Relaxed structures: Cd4SSe2Te

One point defect at a time was put into Cd4SSe2Te: S-on-Se antisite (site 1 of 2); Te-on-Se antisite (site 1 of 2); Te-on-Se antisite (site 2 of 2). The perfect cell has 32 atoms. Its lattice was held, and the atoms relaxed.

Cd4SSe2Te (Pma2), relaxed in HSE06:
{"group": "Pma2", "cell": {"a": 8.751, "b": 8.754, "c": 6.168}, "sites": [["Cd", "2c", 0.25, 0.0049, 0.5027], ["Cd", "2c", 0.25, 0.4928, 0.4672], ["Cd", "4d", 0.006, 0.2385, 0.0147], ["S", "2c", 0.25, 0.2414, 0.2502], ["Se", "2a", 0, 0, 0.7496], ["Se", "2c", 0.25, 0.757, 0.2503], ["Te", "2b", 0, 0.5, 0.7506]]}

Cd4SSe2Te (Pma2), relaxed in PBEsol:
{"group": "Pma2", "cell": {"a": 8.664, "b": 8.664, "c": 6.098}, "sites": [["Cd", "2c", 0.25, 0.005, 0.5028], ["Cd", "2c", 0.25, 0.4925, 0.4663], ["Cd", "4d", 0.0062, 0.2385, 0.0151], ["S", "2c", 0.25, 0.2411, 0.2502], ["Se", "2a", 0, 0, 0.7495], ["Se", "2c", 0.25, 0.7571, 0.2503], ["Te", "2b", 0, 0.5, 0.7505]]}

A neutral S-on-Se antisite (site 1 of 2) in Cd4SSe2Te (Pma2), 32-atom cell, relaxed in HSE06:
32
Lattice="-8.7515 0 -6.1677 8.7515 0 -6.1677 0 -8.7535 -6.1677" pbc="T T T"
Cd 2.117 -8.714 -15.352
Se -4.355 -8.752 -13.883
Te -0.002 -4.393 -13.871
Cd 0.05 -6.729 -12.298
Cd -4.44 -6.67 -12.235
Cd 4.332 -6.672 -12.239
Cd -0.051 -2.094 -12.244
S -6.576 -6.652 -10.773
S 2.175 -6.652 -10.811
Se -2.177 -6.635 -10.809
Se 6.572 -6.636 -10.774
S -2.176 -2.102 -10.773
Se 2.18 -2.117 -10.774
Cd 2.183 -4.452 -9.463
Cd -6.569 -4.431 -9.46
Cd -2.182 -4.323 -9.46
Cd 6.568 -4.302 -9.463
Cd 2.198 -8.712 -9.236
Cd -2.117 -0.04 -9.185
Te -4.376 -4.377 -7.706
Te 0.002 -4.36 -7.703
Te 4.376 -4.377 -7.707
S 0 0 -7.708
Se 4.355 -0.002 -7.715
Cd 0.051 -6.659 -6.076
Cd -4.332 -2.082 -6.071
Cd 4.44 -2.083 -6.067
Cd -0.05 -2.024 -6.131
S -2.175 -2.102 -4.643
Se 2.177 -2.118 -4.641
Cd -2.198 -0.042 -3.068
Se 0 0 -1.545

A neutral S-on-Se antisite (site 1 of 2) in Cd4SSe2Te (Pma2), 32-atom cell, relaxed in PBEsol:
32
Lattice="-8.6637 0 -6.0979 8.6637 0 -6.0979 0 -8.6638 -6.0979" pbc="T T T"
Cd 2.093 -8.623 -15.176
Se -4.31 -8.662 -13.727
Te -0.002 -4.349 -13.714
Cd 0.051 -6.662 -12.158
Cd -4.398 -6.602 -12.093
Cd 4.287 -6.604 -12.097
Cd -0.052 -2.073 -12.103
S -6.51 -6.587 -10.65
Se -2.154 -6.567 -10.687
S 2.153 -6.587 -10.689
Se 6.505 -6.569 -10.65
S -2.154 -2.076 -10.65
Se 2.158 -2.095 -10.65
Cd -6.504 -4.388 -9.358
Cd 2.161 -4.41 -9.361
Cd -2.16 -4.276 -9.358
Cd 6.502 -4.254 -9.361
Cd 2.176 -8.622 -9.131
Cd -2.093 -0.04 -9.078
Te -4.332 -4.332 -7.619
Te 0.002 -4.315 -7.616
Te 4.332 -4.332 -7.619
S 0 0 -7.621
Se 4.31 -0.002 -7.63
Cd -0.051 -2.002 -6.06
Cd 0.052 -6.59 -6.005
Cd -4.287 -2.06 -6
Cd 4.398 -2.062 -5.995
S -2.153 -2.077 -4.592
Se 2.154 -2.097 -4.589
Cd -2.176 -0.042 -3.033
Se 0 0 -1.529

A neutral S-on-Se antisite (site 1 of 2) in Cd4SSe2Te (Pma2), 32-atom cell, relaxed in r2SCAN:
32
Lattice="-8.7463 0 -6.1514 8.7463 0 -6.1514 0 -8.7457 -6.1514" pbc="T T T"
Cd 2.115 -8.704 -15.308
Se -4.352 -8.744 -13.848
Te -0.001 -4.39 -13.835
Cd 0.051 -6.726 -12.263
Cd -4.438 -6.666 -12.2
Cd 4.329 -6.667 -12.203
Cd -0.051 -2.091 -12.21
Se -2.175 -6.634 -10.78
S 2.174 -6.649 -10.782
S -6.572 -6.649 -10.744
Se 6.568 -6.635 -10.745
S -2.175 -2.097 -10.744
Se 2.178 -2.11 -10.745
Cd -6.565 -4.425 -9.442
Cd 2.182 -4.447 -9.445
Cd -2.181 -4.32 -9.442
Cd 6.564 -4.299 -9.445
Cd 2.197 -8.702 -9.208
Cd -2.115 -0.042 -9.157
Te -4.373 -4.373 -7.686
Te 0.001 -4.355 -7.683
Te 4.373 -4.373 -7.686
S 0 0 -7.688
Se 4.352 -0.002 -7.696
Cd 0.051 -6.654 -6.059
Cd -4.329 -2.078 -6.052
Cd -0.051 -2.02 -6.112
Cd 4.438 -2.079 -6.049
S -2.174 -2.097 -4.631
Se 2.175 -2.112 -4.629
Cd -2.197 -0.043 -3.056
Se 0 0 -1.542

A neutral Te-on-Se antisite (site 1 of 2) in Cd4SSe2Te (Pma2), 32-atom cell, relaxed in HSE06:
32
Lattice="-8.7515 0 -6.1677 8.7515 0 -6.1677 0 -8.7535 -6.1677" pbc="T T T"
Cd 2.295 -8.707 -15.479
Se 4.408 -8.751 -13.878
Te 0.002 -4.348 -13.876
Cd -4.409 -6.66 -12.261
Cd 4.307 -6.658 -12.256
Cd 0.055 -6.565 -12.162
Cd -0.056 -2.074 -12.243
S -6.544 -6.625 -10.822
Se -2.205 -6.611 -10.764
S 2.206 -6.62 -10.763
Se 6.549 -6.613 -10.82
S -2.208 -2.129 -10.822
Se 2.203 -2.141 -10.82
Cd -6.555 -4.457 -9.444
Cd 2.194 -4.418 -9.439
Cd -2.196 -4.296 -9.444
Cd 6.557 -4.336 -9.439
Cd -2.295 -0.046 -9.311
Cd 2.17 -8.708 -9.237
Te -4.376 -4.377 -7.706
Te -0.002 -4.406 -7.708
Te 4.376 -4.377 -7.705
Se -4.408 -0.003 -7.71
Te 0 0 -7.716
Cd 0.056 -6.68 -6.075
Cd -4.307 -2.096 -6.088
Cd 4.409 -2.094 -6.093
Cd -0.055 -2.189 -5.995
S -2.206 -2.133 -4.596
Se 2.205 -2.143 -4.597
Cd -2.17 -0.046 -3.069
Se 0 0 -1.544

A neutral Te-on-Se antisite (site 1 of 2) in Cd4SSe2Te (Pma2), 32-atom cell, relaxed in PBEsol:
32
Lattice="-8.6637 0 -6.0979 8.6637 0 -6.0979 0 -8.6638 -6.0979" pbc="T T T"
Cd 2.273 -8.617 -15.304
Se 4.365 -8.661 -13.721
Te 0.003 -4.303 -13.719
Cd -4.364 -6.592 -12.121
Cd 4.259 -6.589 -12.115
Cd -0.058 -2.052 -12.1
Cd 0.057 -6.496 -12.021
S -6.477 -6.559 -10.701
Se 6.483 -6.545 -10.7
S -2.187 -2.104 -10.701
Se 2.18 -2.118 -10.7
S 2.184 -6.554 -10.64
Se -2.183 -6.543 -10.641
Cd -6.489 -4.416 -9.342
Cd 2.172 -4.373 -9.337
Cd 6.492 -4.291 -9.337
Cd -2.174 -4.247 -9.342
Cd -2.273 -0.047 -9.206
Cd 2.147 -8.617 -9.133
Te -0.003 -4.361 -7.621
Te -4.332 -4.332 -7.618
Te 4.332 -4.332 -7.618
Se -4.365 -0.003 -7.623
Te 0 0 -7.629
Cd 0.058 -6.611 -6.003
Cd -4.259 -2.074 -6.017
Cd 4.364 -2.072 -6.023
Cd -0.057 -2.168 -5.924
S -2.184 -2.11 -4.542
Se 2.183 -2.121 -4.543
Cd -2.147 -0.047 -3.035
Se 0 0 -1.527

A neutral Te-on-Se antisite (site 1 of 2) in Cd4SSe2Te (Pma2), 32-atom cell, relaxed in r2SCAN:
32
Lattice="-8.7463 0 -6.1514 8.7463 0 -6.1514 0 -8.7457 -6.1514" pbc="T T T"
Cd 2.297 -8.698 -15.436
Se 4.409 -8.743 -13.842
Te 0.002 -4.341 -13.84
Cd -4.405 -6.656 -12.227
Cd 4.301 -6.654 -12.222
Cd -0.056 -2.069 -12.206
Cd 0.055 -6.557 -12.127
S -6.539 -6.621 -10.794
Se 6.544 -6.611 -10.794
S -2.207 -2.125 -10.794
Se 2.203 -2.135 -10.794
Se -2.204 -6.608 -10.734
S 2.205 -6.616 -10.734
Cd -6.552 -4.454 -9.425
Cd 2.193 -4.411 -9.421
Cd -2.195 -4.292 -9.425
Cd 6.553 -4.335 -9.421
Cd -2.297 -0.047 -9.285
Cd 2.167 -8.698 -9.211
Te -4.373 -4.373 -7.685
Te -0.002 -4.405 -7.688
Te 4.373 -4.373 -7.685
Se -4.409 -0.003 -7.69
Te 0 0 -7.696
Cd 0.056 -6.677 -6.054
Cd -4.301 -2.092 -6.071
Cd 4.405 -2.09 -6.076
Cd -0.055 -2.189 -5.976
S -2.205 -2.13 -4.583
Se 2.204 -2.137 -4.583
Cd -2.167 -0.048 -3.06
Se 0 0 -1.54

A neutral Te-on-Se antisite (site 2 of 2) in Cd4SSe2Te (Pma2), 32-atom cell, relaxed in HSE06:
32
Lattice="-8.7515 0 -6.1677 8.7515 0 -6.1677 0 -8.7535 -6.1677" pbc="T T T"
Cd 2.188 -8.738 -15.39
Se -4.358 -8.736 -13.86
Se -0.017 -8.732 -13.901
Se 4.393 -8.732 -13.901
Te -0.02 -4.39 -13.854
Cd -0.028 -2.086 -12.254
Cd -4.421 -6.655 -12.229
Cd 0.05 -6.673 -12.231
Cd 4.325 -6.673 -12.231
S -6.564 -6.688 -10.794
Se -2.186 -6.626 -10.791
S 2.188 -6.606 -10.79
Se 6.562 -6.626 -10.791
S -2.147 -2.113 -10.792
Se 2.188 -2.128 -10.792
Cd -2.195 -4.317 -9.468
Cd 6.571 -4.317 -9.468
Cd -6.564 -4.561 -9.384
Cd 2.188 -4.418 -9.448
Cd 2.188 -8.605 -9.165
Cd -2.198 -0.037 -9.249
Se -0.018 -8.736 -7.692
Te -4.355 -4.39 -7.686
Te -0.014 -4.393 -7.725
Te 4.39 -4.393 -7.725
Cd 0.046 -6.655 -6.062
Cd -4.347 -2.086 -6.087
Cd -0.166 -2.085 -6.147
Cd 4.542 -2.085 -6.147
S -2.228 -2.113 -4.624
Te 2.188 -2.133 -4.623
Cd -2.178 -0.037 -3.081

A neutral Te-on-Se antisite (site 2 of 2) in Cd4SSe2Te (Pma2), 32-atom cell, relaxed in PBEsol:
32
Lattice="-8.6637 0 -6.0979 8.6637 0 -6.0979 0 -8.6638 -6.0979" pbc="T T T"
Cd 2.166 -8.649 -15.212
Se -4.314 -8.645 -13.704
Se -0.017 -8.642 -13.744
Se 4.349 -8.642 -13.744
Te -0.022 -4.346 -13.697
Cd -4.38 -6.586 -12.087
Cd 0.053 -6.605 -12.089
Cd 4.279 -6.605 -12.089
Cd -0.028 -2.065 -12.116
S -6.498 -6.624 -10.672
Se -2.164 -6.557 -10.669
Se 6.496 -6.557 -10.669
S 2.166 -6.54 -10.668
S -2.124 -2.088 -10.67
Se 2.166 -2.106 -10.669
Cd -2.173 -4.268 -9.368
Cd 6.505 -4.268 -9.368
Cd -6.498 -4.518 -9.28
Cd 2.166 -4.375 -9.344
Cd 2.166 -8.515 -9.059
Cd -2.177 -0.038 -9.145
Se -0.018 -8.645 -7.606
Te -4.31 -4.346 -7.599
Te -0.015 -4.349 -7.638
Te 4.347 -4.349 -7.638
Cd -0.167 -2.064 -6.076
Cd 4.499 -2.064 -6.076
Cd 0.048 -6.586 -5.989
Cd -4.303 -2.065 -6.018
S -2.208 -2.088 -4.572
Te 2.166 -2.112 -4.571
Cd -2.155 -0.038 -3.047

A neutral Te-on-Se antisite (site 2 of 2) in Cd4SSe2Te (Pma2), 32-atom cell, relaxed in r2SCAN:
32
Lattice="-8.7463 0 -6.1514 8.7463 0 -6.1514 0 -8.7457 -6.1514" pbc="T T T"
Cd 2.187 -8.729 -15.344
Se -0.018 -8.723 -13.867
Se 4.391 -8.723 -13.867
Se -4.354 -8.727 -13.822
Te -0.022 -4.388 -13.816
Cd 0.051 -6.671 -12.195
Cd 4.322 -6.671 -12.195
Cd -4.42 -6.649 -12.193
Cd -0.028 -2.083 -12.221
S -6.56 -6.684 -10.765
Se -2.185 -6.624 -10.763
S 2.187 -6.601 -10.762
Se 6.558 -6.624 -10.763
S -2.145 -2.109 -10.764
Se 2.187 -2.12 -10.763
Cd -2.196 -4.314 -9.452
Cd 6.569 -4.314 -9.452
Cd -6.56 -4.556 -9.362
Cd 2.187 -4.411 -9.43
Cd -2.199 -0.039 -9.223
Cd 2.187 -8.592 -9.134
Se -0.019 -8.727 -7.671
Te -4.351 -4.388 -7.664
Te -0.015 -4.391 -7.708
Te 4.388 -4.391 -7.708
Cd -4.345 -2.083 -6.069
Cd -0.168 -2.083 -6.132
Cd 4.541 -2.083 -6.132
Cd 0.047 -6.649 -6.041
S -2.228 -2.109 -4.612
Te 2.187 -2.125 -4.612
Cd -2.174 -0.039 -3.072
